GeC3Si4O16 (C2)

GeC3Si4O16 was derived from GeSiO4 (C2221; itself made from SiO2 by substitution) by replacing 75% of the Ge by C in an ordered pattern.

Structure relaxed by PBE in our DFT code. Also run on that structure: the hybrid HSE06@PBE (GPAW). Relaxed separately: the machine-learned potential MACE-MPA-0.

Computing times, on virtual CPUs of a shared Intel Xeon (Granite Rapids) server
Method | k-points | One run
PBE (our DFT code) | 4×4×4 | 3.8 min on 1 CPU
r2SCAN (our DFT code) | 4×4×4 | 1.8 min on 1 CPU
HSE06@PBE (GPAW) | 2×2×2 | not given
MACE-MPA-0 | n/a | 1.1 s on 1 CPU
One run is the wall time to compute the 24-atom cell from scratch, at fixed geometry with those k-points, plus any analysis of its bands, orbitals and charges, which differs between methods.

The formation energy's elemental references include diamond-cubic C.

data_GeC3Si4O16
_symmetry_space_group_name_H-M 'C2'
_symmetry_Int_Tables_number 5
_cell_length_a 14.613
_cell_length_b 6.534
_cell_length_c 6.581
_cell_angle_alpha 90
_cell_angle_beta 116.74
_cell_angle_gamma 90
loop_
_atom_site_label
_atom_site_fract_x
_atom_site_fract_y
_atom_site_fract_z
O1 0.1789 0.4762 0.6698
O2 0.1582 0.8912 0.067
O3 0.1101 0.2825 0.0435
O4 0.4108 0.3203 0.4231
O5 0.0369 0.5724 0.2398
O6 0.0126 0.0579 0.6851
O7 0.2829 0.6541 0.1727
O8 0.2718 0.2525 0.5735
Si1 0.3651 0.1487 0.5356
Si2 0.3722 0.5955 0.0982
C1 0.2476 0.8218 0.2486
Ge1 0 0.419 0
C2 0 0.9348 0.5

Method | Band gap (eV) | Formation energy (eV/atom) | Volume per atom (Å³) | Bulk modulus (GPa)
PBE | 5.15 | −1.872 | 11.69 | n/a
HSE06@PBE | 7.18 | n/a | n/a | n/a
MACE-MPA-0 | n/a | −2.038 | 11.86 | 40

In PBE the gap is indirect; the valence edge is mainly O p.

At 0 K, MACE-MPA-0 finds no imaginary vibration at the zone centre. Its PBE energy of mixing from GeSiO4 and CSiO4 in the C2221 structure is +14 meV/atom.